Relaxed structures: CuIn4MnSe8

One point defect at a time was put into CuIn4MnSe8: In vacancy (4-fold site); In vacancy (6-fold site); In interstitial. The perfect cell has 28 atoms. Its lattice was held, and the atoms relaxed.

CuIn4MnSe8 (R3m), spin-polarized, relaxed in PBEsol:
{"group": "R3m", "cell": {"a": 7.831, "c": 18.997}, "sites": [["Cu", "3a", 0, 0, 0.9997], ["In", "3a", 0, 0, 0.7539], ["In", "9b", 0.0159, 0.508, 0.8786], ["Mn", "3a", 0, 0, 0.3695], ["Se", "3a", 0, 0, 0.1268], ["Se", "3a", 0, 0, 0.6168], ["Se", "9b", 0.0377, 0.5189, 0.1233], ["Se", "9b", 0.1727, 0.3454, 0.9648]]}

A neutral In vacancy (4-fold site) in CuIn4MnSe8 (R3m), 28-atom cell, spin-polarized, relaxed in PBEsol:
27
Lattice="3.9155 6.7819 0 3.9155 -6.7819 0 0 -4.5212 -12.6646" pbc="T T T"
Cu 3.916 2.261 -12.644
Mn 3.916 -6.782 -11.735
Se 3.916 -4.716 -10.451
Se 1.789 -1.033 -10.451
Se 6.042 -1.033 -10.451
Se 3.916 2.261 -10.265
In 3.916 -9.053 -8.792
In 1.949 -5.646 -8.792
In 5.882 -5.646 -8.792
Se 3.916 -6.782 -7.31
Se 1.847 -3.455 -7.02
Se 5.984 -3.455 -7.02
Se 3.916 0.128 -7.02
Cu 3.916 -2.261 -6.224
Mn 3.916 2.261 -5.667
In 3.916 -6.782 -4.743
Se 2.188 1.263 -4.036
Se 5.643 1.263 -4.036
Se 3.916 4.256 -4.036
Se 3.916 -2.261 -3.799
In 1.971 -3.383 -2.213
In 5.86 -3.383 -2.213
In 3.916 -0.016 -2.213
Se 3.916 2.261 -0.802
Se 3.916 -4.406 -0.59
Se 2.058 -1.188 -0.59
Se 5.773 -1.188 -0.59

A neutral In vacancy (4-fold site) in CuIn4MnSe8 (R3m), 28-atom cell, spin-polarized, relaxed in r2SCAN:
27
Lattice="3.9511 6.8436 0 3.9511 -6.8436 0 0 -4.5624 -12.7965" pbc="T T T"
Cu 3.951 2.281 -12.762
Mn 3.951 -6.844 -11.876
Se 3.951 -4.756 -10.506
Se 1.808 -1.044 -10.506
Se 6.094 -1.044 -10.506
Se 3.951 2.281 -10.347
In 3.951 -9.126 -8.865
In 1.974 -5.702 -8.865
In 5.928 -5.702 -8.865
Se 3.951 -6.844 -7.346
Se 1.895 -3.468 -7.155
Se 6.007 -3.468 -7.155
Se 3.951 0.093 -7.155
Cu 3.951 -2.281 -6.34
Mn 3.951 2.281 -5.717
In 3.951 -6.844 -4.772
Se 2.16 1.247 -4.028
Se 5.742 1.247 -4.028
Se 3.951 4.349 -4.028
Se 3.951 -2.281 -3.84
In 1.985 -3.417 -2.255
In 5.918 -3.417 -2.255
In 3.951 -0.01 -2.255
Se 3.951 2.281 -0.857
Se 3.951 -4.455 -0.634
Se 2.068 -1.194 -0.634
Se 5.834 -1.194 -0.634

A neutral In vacancy (6-fold site) in CuIn4MnSe8 (R3m), 28-atom cell, spin-polarized, relaxed in PBEsol:
27
Lattice="3.9155 6.7819 0 3.9155 -6.7819 0 0 -4.5212 -12.6646" pbc="T T T"
Cu 7.023 -4.055 -12.412
Mn 3.965 -6.81 -12.01
In 3.993 -2.305 -11.305
Se 3.926 -4.804 -10.372
Se 1.8 -1.039 -10.374
Se 6.124 -0.998 -10.372
Se 3.911 2.263 -10.239
In 3.941 -9.157 -8.657
In 5.985 -5.617 -8.657
In 1.898 -5.617 -8.632
Se 3.952 -6.803 -7.342
Se 5.98 -3.453 -6.952
Se 1.865 -3.467 -6.939
Se 3.935 0.119 -6.939
Cu 3.882 -2.241 -6.172
Mn 3.908 2.265 -5.546
In 4.103 -6.89 -4.748
Se 5.744 1.205 -4.055
Se 2.193 1.357 -3.977
Se 3.836 4.204 -3.977
Se 4.072 -2.351 -3.844
In 2.096 -3.383 -2.329
In 3.978 -0.124 -2.329
Se 3.735 2.365 -1.176
Se 3.985 -4.361 -0.611
Se 2.172 -1.254 -0.615
Se 5.769 -1.271 -0.611

A neutral In vacancy (6-fold site) in CuIn4MnSe8 (R3m), 28-atom cell, spin-polarized, relaxed in r2SCAN:
27
Lattice="3.9511 6.8436 0 3.9511 -6.8436 0 0 -4.5624 -12.7965" pbc="T T T"
Cu 7.287 -4.207 -12.591
Mn 4.033 -6.891 -12.126
In 4.025 -2.324 -11.347
Se 3.969 -4.81 -10.434
Se 1.845 -1.065 -10.436
Se 6.15 -1.032 -10.434
Se 3.953 2.28 -10.309
In 3.96 -9.222 -8.737
In 1.924 -5.673 -8.724
In 6.016 -5.662 -8.737
Se 3.979 -6.86 -7.381
Se 1.892 -3.485 -7.078
Se 5.99 -3.459 -7.105
Se 3.964 0.104 -7.078
Cu 3.932 -2.27 -6.304
Mn 3.936 2.29 -5.598
In 4.128 -6.946 -4.758
Se 3.971 -2.292 -3.954
Se 5.828 1.198 -4.026
Se 2.16 1.34 -3.964
Se 3.871 4.303 -3.964
In 2.071 -3.411 -2.352
In 3.989 -0.088 -2.352
Se 3.819 2.357 -1.086
Se 4.006 -4.463 -0.709
Se 2.185 -1.261 -0.682
Se 5.868 -1.238 -0.709

A neutral In interstitial in CuIn4MnSe8 (R3m), 28-atom cell, spin-polarized, relaxed in PBEsol:
29
Lattice="3.9155 6.7819 0 3.9155 -6.7819 0 0 -4.5212 -12.6646" pbc="T T T"
Mn 4.016 -6.797 -11.937
In 2.286 -3.274 -11.855
Se 4.069 -4.654 -10.306
Se 1.983 -1.041 -10.306
Se 6.16 -1.038 -10.311
Se 3.982 2.226 -10.241
In 4.129 -2.21 -8.97
In 4.037 -9.08 -8.719
In 2.05 -5.637 -8.719
In 6.064 -5.615 -8.472
Se 4.024 -6.792 -7.212
Se 1.96 -3.463 -7.05
Se 6.094 -3.384 -6.987
Se 4.095 0.078 -6.987
Cu 3.976 -2.299 -6.317
Mn 4.063 2.273 -5.582
In 4.116 -6.739 -4.619
Se 5.834 1.245 -3.978
Se 4.058 4.321 -3.978
Se 4.164 -2.19 -3.915
Se 2.346 1.281 -3.937
In 2.229 -3.307 -2.503
In 6.013 -3.339 -2.238
In 4.094 -0.014 -2.238
Se 4.115 2.302 -0.817
Se 3.993 -4.439 -0.706
Se 2.131 -1.214 -0.706
Se 5.904 -1.186 -0.642
Cu 0.076 -0.029 -0.03

A neutral In interstitial in CuIn4MnSe8 (R3m), 28-atom cell, spin-polarized, relaxed in r2SCAN:
29
Lattice="3.9511 6.8436 0 3.9511 -6.8436 0 0 -4.5624 -12.7965" pbc="T T T"
Mn 4.05 -6.86 -12.096
In 2.288 -3.315 -12.011
Se 4.086 -4.612 -10.353
Se 2.064 -1.11 -10.353
Se 6.197 -1.058 -10.337
Se 4.043 2.26 -10.336
In 4.182 -2.222 -9.028
In 4.088 -9.157 -8.784
In 2.08 -5.679 -8.784
In 6.12 -5.665 -8.609
Se 4.085 -6.84 -7.275
Se 2.014 -3.474 -7.168
Se 6.119 -3.41 -7.131
Se 4.121 0.05 -7.131
Cu 4.023 -2.313 -6.373
Mn 4.106 2.297 -5.618
In 4.148 -6.804 -4.666
Se 5.921 1.239 -3.977
Se 4.098 4.397 -3.977
Se 4.166 -2.231 -3.941
Se 2.325 1.269 -3.947
In 2.231 -3.348 -2.499
In 6.058 -3.364 -2.286
In 4.13 -0.026 -2.286
Se 4.118 2.303 -0.853
Se 4.048 -4.498 -0.746
Se 2.143 -1.2 -0.746
Se 5.963 -1.193 -0.697
Cu 0.068 -0.035 -0.041
